Relaxed structures from a DFT study of interstitial N in ZnTe (F-43m)

They can include metastable forms and reference structures, such as a clean host or a free molecule. Learned potentials proposed many of the starting structures, and made any amorphous part.

A periodic cell (NTe64Zn64, atomic moments summing to 0.6 μB), relaxed in r2SCAN+rVV10:
129
Lattice="-12.1628 0 12.1628 0 12.1628 12.1628 -12.1628 12.1628 0" pbc="T T T"
Zn -3.041 5.921 2.88
Zn -9.122 6.091 3.046
Zn -12.165 9.117 3.046
Zn -9.109 12.129 3.039
Zn -12.145 15.142 3.03
Zn -6.058 3.089 3.079
Zn -6.066 9.105 3.064
Te -4.539 4.616 4.584
Te -7.604 7.602 4.572
Te -10.647 10.635 4.568
Te -13.687 13.675 4.57
N -2.581 7.477 5.687
Zn -6.075 0.019 6.08
Zn -9.127 3.049 6.092
Zn -3.03 3.064 6.075
Zn -12.174 6.078 6.093
Zn -6.068 6.132 6.129
Zn -9.131 9.12 6.093
Zn -6.08 12.125 6.107
Zn -12.163 12.16 6.091
Zn -9.062 15.113 6.114
Zn -3.191 9.194 6.245
Te -7.604 4.558 7.605
Te -10.651 7.593 7.613
Te -13.688 10.637 7.607
Te -7.638 10.645 7.634
Te -16.717 13.702 7.598
Te -10.664 13.685 7.624
Te -13.697 16.776 7.582
Te -4.753 7.654 7.789
Zn -6.085 3.048 9.127
Zn -9.132 6.066 9.126
Zn -3.09 6.133 9.102
Zn -18.242 9.126 9.12
Zn -12.169 9.121 9.129
Zn -0.019 9.108 9.112
Zn -3.064 12.134 9.126
Zn -21.285 12.16 9.123
Zn -15.205 12.174 9.115
Zn -9.15 12.169 9.145
Zn -6.089 15.191 9.127
Zn -12.195 15.252 9.1
Zn -9.123 18.244 9.12
Zn -6.236 9.142 9.277
Te -10.648 4.537 10.644
Te -13.685 7.591 10.648
Te -16.719 10.646 10.639
Te -19.76 13.672 10.642
Te -13.696 13.71 10.627
Te -16.726 16.725 10.646
Te -10.649 16.733 10.641
Te -13.698 19.768 10.642
Te -7.699 7.575 10.742
Te -10.665 10.641 10.667
Te -4.593 10.65 10.678
Te -7.614 13.683 10.656
Zn -12.171 12.21 12.145
Zn -3.072 15.117 12.111
Zn -12.163 24.285 12.15
Zn -18.233 6.081 12.164
Zn -12.167 6.061 12.153
Zn -15.201 9.125 12.153
Zn -9.189 9.12 12.227
Zn -3.059 9.12 12.167
Zn -18.245 12.156 12.167
Zn -6.106 12.167 12.194
Zn -21.288 15.183 12.162
Zn -15.214 15.213 12.166
Zn -9.121 15.228 12.165
Zn -18.251 18.227 12.175
Zn -12.172 18.259 12.156
Zn -9.116 21.274 12.163
Te -13.654 4.429 13.589
Te -16.698 7.594 13.685
Te -10.685 7.576 13.73
Te -19.744 10.612 13.683
Te -7.626 10.635 13.707
Te -13.702 10.685 13.662
Te -22.791 13.63 13.668
Te -16.729 13.682 13.684
Te -10.644 13.704 13.684
Te -4.583 13.684 13.711
Te -19.766 16.694 13.69
Te -13.686 16.728 13.681
Te -7.593 16.735 13.692
Te -16.736 19.755 13.691
Te -10.644 19.764 13.684
Te -13.692 22.791 13.69
Zn -12.143 9.265 15.181
Zn -15.216 12.185 15.215
Zn -9.111 12.204 15.207
Zn -3.045 12.162 15.206
Zn -18.248 15.189 15.219
Zn -12.167 15.221 15.207
Zn -21.268 18.225 15.209
Zn -15.208 18.241 15.207
Zn -18.251 21.283 15.211
Te -13.366 7.278 16.411
Te -16.721 10.644 16.732
Te -10.626 10.684 16.747
Te -19.737 13.626 16.728
Te -13.687 13.693 16.726
Te -7.593 13.709 16.732
Te -22.7 16.59 16.698
Te -16.729 16.717 16.729
Te -10.645 16.73 16.732
Te -19.767 19.755 16.73
Te -13.688 19.757 16.731
Te -16.729 22.803 16.731
Zn -9.114 9.126 18.242
Zn -24.157 18.084 18.243
Zn -15.208 21.283 18.248
Zn -12.177 12.188 18.258
Zn -15.218 15.198 18.253
Zn -18.248 18.234 18.253
Te -22.804 19.758 19.744
Te -13.685 10.652 19.773
Te -16.733 13.667 19.772
Te -10.642 13.683 19.772
Te -19.767 16.708 19.77
Te -13.691 16.71 19.774
Te -16.727 19.757 19.769
Te -19.756 22.812 19.759
Zn -12.177 15.187 21.293
Zn -15.209 18.238 21.289
Te -13.684 13.628 22.787
Te -16.725 16.706 22.806
Te -19.753 19.755 22.801
Te -22.795 22.774 22.788

A periodic cell (NTe27Zn27, atomic moments summing to 0.7 μB), relaxed in r2SCAN+rVV10:
55
Lattice="9.1221 0 -9.1221 0 9.1221 -9.1221 9.1221 9.1221 0" pbc="T T T"
Te 13.802 13.74 -16.9
Te 16.742 16.719 -16.785
Te 10.664 10.686 -16.715
Zn 12.139 9.121 -15.197
Zn 15.1 12.235 -15.222
Zn 18.214 15.206 -15.218
N 11.996 13.668 -14.488
Te 10.619 7.579 -13.69
Te 7.55 10.544 -13.672
Te 13.609 10.674 -13.692
Te 16.686 13.681 -13.704
Te 13.694 16.761 -13.688
Te 10.355 13.391 -13.349
Zn 12.155 6.088 -12.165
Zn 15.137 9.171 -12.2
Zn 18.207 12.185 -12.169
Zn 15.157 15.186 -12.186
Zn 9.09 9.056 -12.138
Zn 12.109 11.967 -11.969
Te 10.623 4.56 -10.659
Te 13.68 7.602 -10.665
Te 16.702 10.63 -10.664
Te 7.657 13.639 -10.725
Te 13.631 13.649 -10.658
Te 7.546 7.548 -10.622
Te 4.551 10.639 -10.639
Te 10.646 16.757 -10.646
Te 10.571 10.482 -10.504
Zn 9.146 0.055 -9.123
Zn 12.186 3.098 -9.129
Zn 9.105 6.058 -9.122
Zn 6.06 9.122 -9.112
Zn 9.084 12.139 -9.084
Zn 15.178 12.155 -9.143
Zn 12.136 15.196 -9.135
Zn 12.171 9.036 -9.046
Te 7.577 4.527 -7.597
Te 4.528 7.582 -7.608
Te 10.581 7.566 -7.559
Te 13.669 10.624 -7.605
Te 7.535 10.651 -7.572
Te 10.619 13.668 -7.611
Zn 12.297 6.215 -6.216
Zn 9.014 2.931 -6.098
Zn 6.054 6.068 -6.093
Zn 15.207 9.092 -6.135
Zn 9.083 9.162 -6.081
Zn 12.146 12.161 -6.089
Te 4.545 4.542 -4.565
Te 7.536 7.632 -4.588
Te 10.615 10.652 -4.564
Zn 3.038 0.044 -3.054
Zn 6.062 3.015 -3.064
Zn 9.07 6.219 -3.038
Zn 6.177 6.085 -0.143

A periodic cell (NTe27Zn27, charge -1), relaxed in r2SCAN+rVV10:
55
Lattice="9.1221 0 -9.1221 0 9.1221 -9.1221 9.1221 9.1221 0" pbc="T T T"
Te 13.645 13.656 -16.713
Te 16.554 16.674 -16.746
N 9.435 10.041 -16.432
Te 11.229 11.021 -16.4
Zn 18.199 15.301 -15.266
Zn 15.202 12.191 -15.182
Zn 12.018 15.054 -15.12
Te 10.655 7.719 -13.833
Te 10.38 13.56 -13.749
Te 16.727 13.739 -13.707
Te 13.541 16.635 -13.667
Te 7.4 10.544 -13.576
Te 13.796 10.686 -13.547
Zn 12.111 6.203 -12.273
Zn 12.061 12.254 -12.254
Zn 6.054 6.108 -12.157
Zn 9.149 9.149 -12.2
Zn 15.276 9.123 -12.084
Zn 9.249 15.239 -12.1
Te 10.673 4.596 -10.739
Te 7.648 7.572 -10.669
Te 13.657 7.601 -10.665
Te 4.63 10.617 -10.693
Te 10.633 10.657 -10.654
Te 16.76 10.717 -10.652
Te 13.598 13.71 -10.687
Te 7.6 13.735 -10.62
Te 10.615 16.857 -10.514
Zn 15.154 12.23 -9.194
Zn 15.113 6.044 -9.108
Zn 3.038 6.148 -9.106
Zn 9.185 6.067 -9.143
Zn 6.147 9.119 -9.14
Zn 12.148 9.135 -9.127
Zn 9.111 12.19 -9.131
Zn 9.024 0.117 -8.974
Te 7.594 4.55 -7.65
Te 4.692 7.543 -7.609
Te 10.654 7.577 -7.589
Te 7.606 10.654 -7.595
Te 13.682 10.651 -7.623
Te 10.627 13.716 -7.613
Zn 8.427 2.354 -6.604
Zn 3.043 3.075 -6.114
Zn 3.339 9.141 -6.061
Zn 9.118 9.119 -6.084
Zn 6.17 6.064 -6.033
Zn 15.073 9.031 -6.043
Te 4.547 4.593 -4.578
Te 10.649 10.655 -4.589
Te 7.647 7.603 -4.511
Zn 9.114 12.206 -3.096
Zn 3.013 0.022 -3.018
Zn 6.067 3.133 -3.01
Zn 3.113 3.067 -0.191

A periodic cell (NTe27Zn27, charge +1, net moment 2 μB), relaxed in HSE06:
55
Lattice="9.1221 0 -9.1221 0 9.1221 -9.1221 9.1221 9.1221 0" pbc="T T T"
Te 10.596 10.628 -16.784
Te 13.659 13.684 -16.725
Te 16.684 16.724 -16.723
Zn 9.188 12.11 -15.154
Zn 15.095 12.13 -15.178
Zn 12.161 15.208 -15.185
Zn 18.082 15.163 -15.139
Te 13.543 10.53 -13.787
Te 10.549 7.535 -13.679
Te 7.583 10.645 -13.68
Te 10.658 13.677 -13.66
Te 13.672 16.727 -13.672
Te 16.578 13.644 -13.624
Zn 9.166 9.17 -12.198
Zn 15.105 9.151 -12.194
Zn 18.179 12.176 -12.155
Zn 12.128 6.11 -12.149
Zn 12.202 12.183 -12.135
Zn 9.133 15.167 -12.131
Zn 15.106 15.208 -12.082
Te 10.619 4.546 -10.662
Te 7.68 7.585 -10.703
Te 4.51 10.691 -10.691
Te 16.599 10.684 -10.672
Te 10.556 16.798 -10.654
Te 13.653 7.599 -10.645
Te 10.652 10.655 -10.637
Te 7.563 13.685 -10.644
Te 13.542 13.829 -10.477
Zn 6.389 9.464 -9.448
Zn 18.112 9.183 -9.155
Zn 9.119 12.188 -9.164
Zn 12.134 3.075 -9.107
Zn 9.169 6.085 -9.108
Zn 15.172 6.097 -9.118
Zn 12.159 9.135 -9.116
Zn 15.116 12.224 -9.122
Zn 2.71 6.29 -8.862
Te 5.368 7.41 -7.887
Te 7.692 4.469 -7.617
Te 10.657 7.602 -7.592
Te 13.666 10.646 -7.592
N 3.475 7.564 -7.502
Te 7.636 10.691 -7.55
Te 10.517 13.641 -7.508
Zn 2.847 8.948 -6.216
Zn 9.168 9.125 -6.078
Zn 15.187 9.13 -6.077
Zn 12.143 12.145 -6.088
Zn 6.38 5.837 -5.844
Te 4.515 4.58 -4.581
Te 7.645 7.646 -4.503
Te 10.619 10.664 -4.535
Zn 6.062 3.08 -3.081
Zn 12.144 9.116 -3.063

A periodic cell (NTe27Zn27, net moment 1 μB), relaxed in HSE06:
55
Lattice="9.1221 0 -9.1221 0 9.1221 -9.1221 9.1221 9.1221 0" pbc="T T T"
Te 13.733 13.714 -16.752
Te 16.66 16.729 -16.704
N 9.551 10.572 -16.629
Te 11.454 11.132 -16.39
Te 10.651 7.653 -13.768
Te 10.425 13.537 -13.815
Te 16.731 13.704 -13.693
Te 13.529 16.621 -13.698
Te 7.443 10.532 -13.648
Te 13.777 10.663 -13.609
Zn 12.055 12.186 -12.277
Zn 9.115 9.121 -12.194
Zn 9.21 15.212 -12.155
Zn 15.149 15.2 -12.192
Te 4.657 10.572 -10.775
Te 10.664 4.576 -10.713
Te 7.611 7.55 -10.694
Te 13.671 7.604 -10.663
Te 10.616 10.632 -10.678
Te 7.617 13.709 -10.66
Te 13.562 13.694 -10.72
Te 16.713 10.693 -10.636
Te 10.548 16.854 -10.518
Zn 9.132 6.062 -9.15
Zn 6.134 9.105 -9.158
Zn 15.09 12.202 -9.205
Zn 12.107 15.242 -9.156
Zn 12.127 9.118 -9.149
Zn 9.113 12.167 -9.148
Zn 9.029 0.206 -8.901
Te 7.514 4.573 -7.691
Te 4.639 7.528 -7.66
Te 10.623 7.572 -7.626
Te 7.606 10.633 -7.625
Te 13.644 10.632 -7.634
Te 10.623 13.688 -7.625
Zn 8.714 2.754 -6.302
Zn 12.03 5.942 -6.096
Zn 6.122 6.079 -6.064
Zn 15.045 9.038 -6.068
Zn 9.114 9.11 -6.101
Zn 6.107 12.175 -6.095
Zn 12.147 12.17 -6.109
Zn 9.108 15.225 -6.118
Zn 3.313 9.011 -6.01
Te 4.546 4.569 -4.596
Te 10.629 10.636 -4.589
Te 7.633 7.59 -4.543
Zn 6.1 3.102 -3.075
Zn 3.031 6.136 -3.112
Zn 9.117 12.165 -3.073
Zn 6.147 9.104 -2.996
Zn 12.09 9.094 -3.037
Zn 3.293 3.15 -0.301
Zn 6.109 6.118 -0.038

A periodic cell (NTe27Zn27, charge -1), relaxed in HSE06:
55
Lattice="9.1221 0 -9.1221 0 9.1221 -9.1221 9.1221 9.1221 0" pbc="T T T"
Te 10.638 10.661 -16.791
Te 13.682 13.702 -16.735
Te 16.718 16.737 -16.736
Zn 9.181 12.11 -15.188
Zn 15.177 12.152 -15.213
Zn 12.16 15.215 -15.183
Zn 18.118 15.15 -15.126
Te 13.659 10.524 -13.814
Te 10.493 7.596 -13.665
Te 7.584 10.647 -13.677
Te 10.685 13.634 -13.673
Te 13.698 16.714 -13.664
Te 16.609 13.65 -13.615
Zn 12.132 6.148 -12.251
Zn 12.287 12.09 -12.203
Zn 3.096 9.149 -12.141
Zn 9.037 9.068 -12.125
Zn 9.201 15.164 -12.125
Zn 15.069 15.116 -12.034
Te 10.652 4.582 -10.705
Te 13.661 7.611 -10.677
Te 10.627 10.615 -10.707
Te 4.585 10.731 -10.675
Te 16.661 10.662 -10.692
Te 7.577 13.694 -10.674
Te 7.549 7.563 -10.615
Te 13.477 13.688 -10.579
Te 10.65 16.762 -10.63
Zn 18.193 9.188 -9.183
Zn 9.108 12.143 -9.217
Zn 15.128 12.243 -9.212
Zn 12.148 3.098 -9.15
Zn 9.132 6.063 -9.138
Zn 15.194 6.12 -9.142
Zn 12.145 9.15 -9.14
Zn 6.138 9.298 -9.133
Zn 2.354 6.662 -8.383
Te 5.092 7.246 -8.03
Te 7.71 4.424 -7.647
Te 10.649 7.59 -7.616
Te 7.664 10.689 -7.579
Te 13.678 10.655 -7.625
Te 10.463 13.579 -7.536
N 3.357 7.397 -6.956
Zn 2.938 9.051 -6.169
Zn 6.066 0.02 -6.088
Zn 3.07 3.092 -6.101
Zn 6.354 6.071 -6.124
Zn 9.176 9.142 -6.074
Te 4.583 4.693 -4.681
Te 7.714 7.602 -4.515
Te 10.692 10.662 -4.549
Zn 6.036 3.143 -3.153
Zn 6.072 9.113 -3.099
Zn 9.11 12.164 -3.056

A periodic cell (NTe27Zn27, charge -3), relaxed in HSE06:
55
Lattice="9.1221 0 -9.1221 0 9.1221 -9.1221 9.1221 9.1221 0" pbc="T T T"
Te 13.706 13.683 -16.956
Te 10.649 10.65 -16.716
Te 16.729 16.722 -16.727
Zn 14.807 12.575 -14.806
Zn 12.568 14.828 -14.807
Te 10.622 7.618 -13.655
Te 13.684 10.428 -13.68
Te 10.416 13.69 -13.662
N 13.685 13.696 -13.686
Te 16.956 13.677 -13.706
Te 13.683 16.975 -13.687
Te 7.631 10.616 -13.647
Zn 12.565 12.582 -12.559
Zn 14.804 14.823 -12.561
Zn 12.161 6.092 -12.157
Zn 6.094 12.159 -12.15
Zn 9.1 9.095 -11.988
Te 7.47 7.453 -10.774
Te 10.718 10.691 -10.725
Te 10.624 4.589 -10.624
Te 13.656 7.62 -10.621
Te 4.597 10.614 -10.614
Te 16.72 10.648 -10.649
Te 7.635 13.64 -10.608
Te 10.638 16.725 -10.64
Te 13.662 13.682 -10.408
Zn 9.124 0.016 -9.119
Zn 6.089 3.036 -9.057
Zn 9.118 6.268 -9.128
Zn 6.256 9.096 -9.145
Zn 11.989 9.1 -9.104
Zn 9.122 11.975 -9.12
Zn 3.014 6.101 -9.045
Te 7.621 4.592 -7.622
Te 4.588 7.62 -7.623
Te 13.646 10.611 -7.633
Te 10.606 13.639 -7.636
Te 10.758 7.463 -7.485
Te 7.519 10.691 -7.523
Zn 9.141 9.1 -6.254
Zn 6.102 0.086 -6.099
Zn 9.063 3.042 -6.084
Zn 0.077 6.097 -6.104
Zn 6.085 6.093 -6.085
Zn 3.03 9.069 -6.09
Zn 12.152 12.158 -6.095
Te 4.56 4.547 -4.562
Te 7.621 7.621 -4.589
Te 10.614 10.612 -4.6
Zn 3.025 0.085 -3.025
Zn 0.068 3.035 -3.036
Zn 9.045 6.101 -3.015
Zn 6.095 9.067 -3.027
Zn 3.037 3.037 -0.062
Zn 6.108 6.1 -0.074

A periodic cell (NTe27Zn27, charge -2, net moment 1 μB), relaxed in HSE06:
55
Lattice="9.1221 0 -9.1221 0 9.1221 -9.1221 9.1221 9.1221 0" pbc="T T T"
Te 13.699 13.675 -16.98
Te 10.657 10.636 -16.731
Te 16.705 16.731 -16.733
Zn 9.163 12.18 -15.185
Zn 14.727 12.464 -14.892
Zn 12.634 14.953 -14.913
Te 10.585 7.573 -13.669
Te 13.686 10.378 -13.685
Te 7.678 10.655 -13.654
Te 10.632 13.684 -13.664
Te 16.746 13.68 -13.703
N 13.698 13.776 -13.677
Te 13.683 17.04 -13.684
Zn 12.658 12.466 -12.479
Zn 14.754 14.96 -12.441
Zn 6.102 12.161 -12.16
Zn 18.211 12.175 -12.179
Zn 9.153 15.194 -12.151
Zn 9.111 9.096 -12.009
Te 10.583 4.579 -10.663
Te 7.479 7.482 -10.749
Te 10.72 10.684 -10.715
Te 13.659 7.596 -10.639
Te 4.591 10.633 -10.623
Te 16.71 10.635 -10.636
Te 7.669 13.644 -10.649
Te 10.663 16.732 -10.634
Te 13.667 13.672 -10.383
Zn 9.121 6.242 -9.125
Zn 6.216 9.101 -9.133
Zn 12.024 9.102 -9.115
Zn 9.121 11.983 -9.123
Zn 6.125 3.031 -9.026
Zn 2.982 6.091 -9.018
Te 7.663 4.578 -7.583
Te 4.584 7.595 -7.606
Te 13.651 10.628 -7.627
Te 10.573 13.64 -7.6
Te 10.752 7.49 -7.504
Te 7.518 10.685 -7.533
Zn 9.128 9.099 -6.235
Zn 6.137 0.132 -6.102
Zn 6.093 6.072 -6.073
Zn 2.987 9.03 -6.104
Zn 12.144 12.158 -6.088
Zn 9.098 15.192 -6.093
Te 4.56 4.537 -4.565
Te 7.66 7.571 -4.576
Te 10.566 10.652 -4.595
Zn 3.033 6.073 -3.051
Zn 2.986 0.133 -3.022
Zn 6.138 9.027 -3.016
Zn 2.998 3.033 -0.093
Zn 6.141 6.093 -0.101
Zn 0.002 0.001 0.001

A periodic cell (NTe27Zn27, charge +1), relaxed in HSE06:
55
Lattice="9.1221 0 -9.1221 0 9.1221 -9.1221 9.1221 9.1221 0" pbc="T T T"
Te 10.787 10.358 -16.957
Te 13.549 13.586 -16.714
Te 16.367 16.611 -16.547
Zn 9.103 6.146 -15.243
Te 10.634 7.61 -13.721
Te 7.596 10.601 -13.706
Te 13.641 10.665 -13.727
Te 10.563 13.663 -13.679
Te 16.703 13.709 -13.719
Te 13.553 16.685 -13.606
Zn 9.122 3.101 -12.214
Zn 6.085 6.095 -12.169
Zn 9.139 9.12 -12.169
Zn 15.099 9.104 -12.224
Zn 12.12 12.162 -12.184
Zn 9.194 15.356 -12.023
Te 16.549 10.76 -10.77
Te 10.636 4.557 -10.675
Te 7.619 7.589 -10.668
Te 13.622 7.599 -10.654
Te 4.737 10.708 -10.684
Te 13.667 13.673 -10.69
Te 10.617 10.653 -10.647
Te 7.644 13.781 -10.591
Te 10.961 16.888 -10.482
Zn 15.027 6.002 -9.127
Zn 9.139 6.09 -9.146
Zn 6.16 9.133 -9.123
Zn 12.121 9.136 -9.123
Zn 17.394 9.079 -9.124
Zn 9.145 12.201 -9.114
Zn 15.114 12.203 -9.102
Zn 3.204 6.043 -9.042
N 0.976 8.606 -8.789
Te 7.634 4.521 -7.649
Te 4.714 7.577 -7.568
Te 10.618 7.601 -7.601
Te 7.63 10.676 -7.598
Te 13.615 10.666 -7.596
Te 10.639 13.758 -7.62
Zn 9.066 2.961 -6.139
Zn 3.025 3.127 -6.091
Zn 12.087 6.057 -6.08
Zn 3.134 9.045 -6.083
Zn 9.136 9.155 -6.082
Zn 6.075 12.176 -6.101
Zn 6.213 6.06 -6.03
Zn 14.996 9.17 -5.961
Te 4.598 4.585 -4.571
Te 10.641 10.698 -4.579
Te 7.661 7.641 -4.504
Zn 3.128 0.212 -3.064
Zn 6.213 3.156 -3.081
Zn 3.023 6.087 -3.085
Zn 3.062 2.992 -0.15

A periodic cell (NTe27Zn27, charge +1, net moment 2 μB), relaxed in DD-RSH-CAM:
55
Lattice="9.1221 0 -9.1221 0 9.1221 -9.1221 9.1221 9.1221 0" pbc="T T T"
Te 10.605 10.619 -16.79
Te 13.662 13.688 -16.724
Te 16.693 16.725 -16.725
Zn 15.093 12.125 -15.181
Zn 12.161 15.207 -15.184
Zn 9.199 12.098 -15.15
Zn 18.073 15.155 -15.134
Te 13.537 10.527 -13.79
Te 10.549 7.529 -13.682
Te 7.58 10.648 -13.676
Te 10.662 13.677 -13.656
Te 13.677 16.728 -13.674
Te 16.563 13.641 -13.615
Zn 15.103 9.148 -12.199
Zn 9.171 9.174 -12.201
Zn 18.178 12.174 -12.156
Zn 5.981 6.09 -12.072
Zn 12.128 6.109 -12.146
Zn 12.214 12.186 -12.131
Zn 9.135 15.167 -12.128
Te 10.619 4.545 -10.663
Te 7.689 7.584 -10.702
Te 4.5 10.697 -10.697
Te 16.586 10.693 -10.677
Te 10.558 16.802 -10.651
Te 13.656 7.599 -10.643
Te 10.657 10.658 -10.637
Te 7.558 13.683 -10.646
Te 13.53 13.846 -10.459
Zn 6.385 9.473 -9.457
Zn 18.105 9.189 -9.163
Zn 9.115 12.185 -9.165
Zn 12.135 3.077 -9.105
Zn 9.171 6.08 -9.105
Zn 15.176 6.098 -9.117
Zn 12.159 9.133 -9.115
Zn 15.114 12.233 -9.117
Zn 2.708 6.278 -8.866
Te 5.365 7.413 -7.902
Te 7.705 4.459 -7.614
Te 10.657 7.601 -7.591
Te 13.671 10.644 -7.591
N 3.475 7.561 -7.503
Te 7.636 10.688 -7.545
Te 10.512 13.635 -7.501
Zn 2.858 8.949 -6.209
Zn 6.071 0.006 -6.078
Zn 9.169 9.123 -6.077
Zn 12.145 12.14 -6.088
Zn 6.38 5.844 -5.856
Te 4.507 4.594 -4.593
Te 7.648 7.649 -4.5
Te 10.62 10.665 -4.533
Zn 6.049 3.087 -3.088
Zn 12.145 9.111 -3.066

A periodic cell (NTe27Zn27, net moment 1 μB), relaxed in DD-RSH-CAM:
55
Lattice="9.1221 0 -9.1221 0 9.1221 -9.1221 9.1221 9.1221 0" pbc="T T T"
Te 13.736 13.716 -16.754
Te 16.665 16.732 -16.701
N 9.546 10.575 -16.624
Te 11.445 11.143 -16.387
Zn 12.022 15.046 -15.218
Te 10.648 7.662 -13.777
Te 10.4 13.527 -13.823
Te 16.73 13.706 -13.693
Te 13.518 16.612 -13.7
Te 7.442 10.523 -13.643
Te 13.784 10.661 -13.598
Zn 12.049 12.187 -12.291
Zn 12.144 6.14 -12.238
Zn 9.12 9.118 -12.189
Zn 9.221 15.215 -12.153
Zn 15.146 15.199 -12.193
Te 4.662 10.563 -10.781
Te 10.658 4.579 -10.715
Te 7.612 7.548 -10.695
Te 13.667 7.603 -10.665
Te 10.621 10.637 -10.679
Te 7.624 13.714 -10.661
Te 13.553 13.693 -10.727
Te 16.727 10.697 -10.625
Te 10.544 16.862 -10.51
Zn 6.136 9.102 -9.156
Zn 15.086 12.204 -9.21
Zn 12.105 15.241 -9.158
Zn 9.137 6.065 -9.149
Zn 12.127 9.118 -9.149
Zn 9.113 12.165 -9.148
Zn 9.038 0.203 -8.899
Te 7.519 4.574 -7.699
Te 4.642 7.521 -7.663
Te 10.629 7.573 -7.621
Te 7.605 10.635 -7.622
Te 13.648 10.633 -7.635
Te 10.624 13.688 -7.625
Zn 8.715 2.761 -6.291
Zn 6.128 6.075 -6.062
Zn 15.039 9.032 -6.066
Zn 9.114 9.109 -6.102
Zn 6.103 12.174 -6.092
Zn 12.148 12.169 -6.11
Zn 9.11 15.222 -6.118
Zn 3.314 9.019 -6.016
Te 4.542 4.573 -4.595
Te 10.63 10.635 -4.591
Te 7.638 7.589 -4.539
Zn 6.102 3.107 -3.075
Zn 9.118 12.164 -3.076
Zn 6.156 9.103 -2.986
Zn 12.087 9.09 -3.038
Zn 3.292 3.151 -0.307
Zn 6.112 6.121 -0.04

A periodic cell (NTe27Zn27, charge -1), relaxed in DD-RSH-CAM:
55
Lattice="9.1221 0 -9.1221 0 9.1221 -9.1221 9.1221 9.1221 0" pbc="T T T"
Te 10.649 10.652 -16.799
Te 13.683 13.707 -16.733
Te 16.732 16.736 -16.74
Zn 9.191 12.096 -15.185
Zn 15.18 12.155 -15.214
Zn 12.158 15.217 -15.182
Zn 18.115 15.138 -15.122
Te 13.664 10.522 -13.819
Te 10.491 7.598 -13.674
Te 7.582 10.649 -13.674
Te 10.69 13.63 -13.672
Te 13.706 16.713 -13.666
Te 16.593 13.655 -13.596
Zn 12.132 6.153 -12.258
Zn 12.296 12.089 -12.201
Zn 3.103 9.145 -12.142
Zn 9.031 9.065 -12.125
Zn 9.208 15.159 -12.121
Zn 15.048 15.115 -12.01
Te 10.653 4.588 -10.71
Te 13.659 7.613 -10.676
Te 10.631 10.61 -10.718
Te 4.584 10.743 -10.681
Te 16.647 10.675 -10.693
Te 7.57 13.697 -10.677
Te 7.542 7.565 -10.607
Te 10.66 16.762 -10.631
Te 13.428 13.713 -10.55
Zn 12.147 3.104 -9.151
Zn 18.191 9.191 -9.195
Zn 9.105 12.136 -9.233
Zn 15.11 12.261 -9.214
Zn 9.129 6.061 -9.137
Zn 15.195 6.123 -9.14
Zn 12.143 9.151 -9.139
Zn 6.135 9.314 -9.132
Zn 2.366 6.641 -8.382
Te 5.082 7.257 -8.031
Te 7.716 4.412 -7.646
Te 10.648 7.59 -7.617
Te 7.672 10.694 -7.573
Te 13.685 10.652 -7.626
Te 10.455 13.561 -7.535
N 3.364 7.371 -6.945
Zn 2.953 9.036 -6.175
Zn 6.075 0.016 -6.091
Zn 3.076 3.089 -6.103
Zn 6.361 6.076 -6.13
Zn 9.18 9.141 -6.071
Te 4.582 4.708 -4.692
Te 7.721 7.603 -4.509
Te 10.7 10.662 -4.547
Zn 6.029 3.151 -3.163
Zn 6.071 9.109 -3.1
Zn 9.112 12.163 -3.058

A periodic cell (NTe27Zn27, charge -3), relaxed in DD-RSH-CAM:
55
Lattice="9.1221 0 -9.1221 0 9.1221 -9.1221 9.1221 9.1221 0" pbc="T T T"
Te 13.705 13.685 -16.963
Te 10.647 10.651 -16.718
Te 16.728 16.727 -16.725
Zn 14.805 12.574 -14.805
Zn 12.568 14.823 -14.805
Te 10.627 7.618 -13.66
Te 13.684 10.419 -13.679
Te 7.633 10.619 -13.652
Te 10.409 13.69 -13.661
N 13.685 13.693 -13.686
Te 16.962 13.678 -13.705
Te 13.683 16.979 -13.686
Zn 12.566 12.58 -12.56
Zn 14.802 14.818 -12.562
Zn 12.162 6.09 -12.158
Zn 6.093 12.158 -12.152
Zn 9.102 9.094 -11.995
Te 7.463 7.449 -10.783
Te 10.724 10.701 -10.73
Te 10.626 4.585 -10.625
Te 13.661 7.619 -10.625
Te 4.593 10.617 -10.613
Te 16.722 10.649 -10.646
Te 7.633 13.643 -10.611
Te 10.639 16.729 -10.641
Te 13.661 13.682 -10.401
Zn 9.124 0.017 -9.119
Zn 6.093 3.032 -9.06
Zn 9.117 6.261 -9.128
Zn 6.25 9.094 -9.142
Zn 11.995 9.099 -9.107
Zn 9.121 11.982 -9.121
Zn 3.01 6.105 -9.048
Te 7.619 4.586 -7.619
Te 4.582 7.62 -7.619
Te 13.651 10.614 -7.635
Te 10.61 13.642 -7.635
Te 10.766 7.459 -7.478
Te 7.515 10.7 -7.518
Zn 9.138 9.098 -6.247
Zn 6.104 0.085 -6.102
Zn 9.066 3.038 -6.087
Zn 0.075 6.101 -6.108
Zn 6.084 6.09 -6.085
Zn 3.026 9.073 -6.094
Zn 12.153 12.156 -6.094
Te 4.56 4.547 -4.563
Te 7.617 7.619 -4.584
Te 10.613 10.614 -4.596
Zn 3.022 0.083 -3.022
Zn 0.065 3.031 -3.032
Zn 9.048 6.105 -3.011
Zn 6.099 9.071 -3.022
Zn 3.032 3.033 -0.059
Zn 6.113 6.105 -0.072
